Trigonal ZnVN2 from first principles

This crystal was built from MgVN2 (R-3m) by replacing Mg by Zn.

How was it computed?
We optimised the atoms and lattice with plane-wave r2SCAN in our DFT code, keeping the symmetry. For comparison we relaxed it with the hybrid HSE06 (our DFT code).

Computing times, on virtual CPUs of a shared AMD EPYC server
Method | k-points | One run
r2SCAN (our DFT code) | 14×14×14 | 33 s on 1 CPU
r2SCAN (VASP) | 14×14×14 | not given
r2SCAN+D3(BJ)-ATM (our DFT code) | 14×14×14 | 45 s on 1 CPU
TM (VASP) | 14×14×14 | not given
HSE06 (our DFT code) | 11×11×11 | 26 s on 4 CPUs
PBEsol+DMFT (w2dynamics) | 20×20×20 | not given
One run is the wall time to compute the 4-atom cell from scratch, at fixed geometry with those k-points, plus any analysis of its bands, orbitals and charges, which differs between methods. DMFT's k-points and times are for primitive cells, which can have fewer atoms, and one run covers its bands and all the iterations of its loop.

A machine-learned potential finds that this structure, once disturbed, distorts and gains at least 25 meV per atom. The plasma energy is the unscreened one, from the bands' slopes on the Fermi surface, which was sampled on a fine grid of its own, and not on the k-mesh. It is not the plasmon's energy, which is shifted by transitions between bands. Among metals that have been measured, Drude fits to optical data mostly come within 10% of such values for simple and noble metals. They are up to about 40% lower for transition metals and their compounds, and lower still for strongly correlated ones. The mean over directions is a root mean square, and can be far from the value in any one direction: here the values in the basal plane and along c differ by a factor of up to 3.3. The product ρλ of resistivity and mean free path follows from the Fermi surface alone, which was sampled on a fine grid of its own, and not on the k-mesh. It assumes one mean free path λ for all electrons, and gives neither ρ nor λ by itself. The smaller it is, the less resistivity a thin film's or wire's surfaces add. As a guide to real films it is rough: among metals that have been measured, fits to resistivity against thickness match it for some, and are larger for most, at times tenfold. The mean over directions is a harmonic one, and can be far from the value in any one direction: here the values in the basal plane and along c differ more than tenfold. HSE06 tends to make a metal's bands too wide and its moments too large, so a GGA is often nearer to measurement.

Where are the atoms?
The crystal is trigonal (R-3m). Its primitive cell in POSCAR format:
ZnVN2
1.0
-1.4503 2.512 0
1.4503 2.512 0
-1.4503 -0.8373 -5.0699
N Zn V
2 1 1
Direct
0.2424 0.5151 0.2727
0.7576 0.4849 0.7273
0 0 0
0.5 0 0.5

What does the calculation predict?
Formation energy (eV/atom): r2SCAN gives −0.504, HSE06 gives −0.352
Volume per atom (Å³): r2SCAN gives 9.24, HSE06 gives 9.14
Drude plasma energy (mean over directions), in eV: r2SCAN gives 4.14
Resistivity times mean free path, ρλ (mean over directions), in 10⁻¹⁶ Ω m²: r2SCAN gives 9.14

It has no band gap in r2SCAN, and the states at the Fermi level are mainly V d. It has none in HSE06 either. LDA in the program VASP disagrees on the formation energy, giving −0.657 eV/atom. Dynamical mean-field theory (PBEsol+DMFT in w2dynamics; U = 5.8 eV and J = 0.64 eV on V d; a static U of 6 eV on N p) describes the paramagnet at 600 K. Such results depend on U and J, and some true Mott insulators stay metals. The paramagnet is a Fermi liquid. It has a mass enhancement of 1.4 and no large unscreened d moment.

What is known of its stability?
At 0 K, PBEsol in our DFT code finds no imaginary vibration at the zone centre.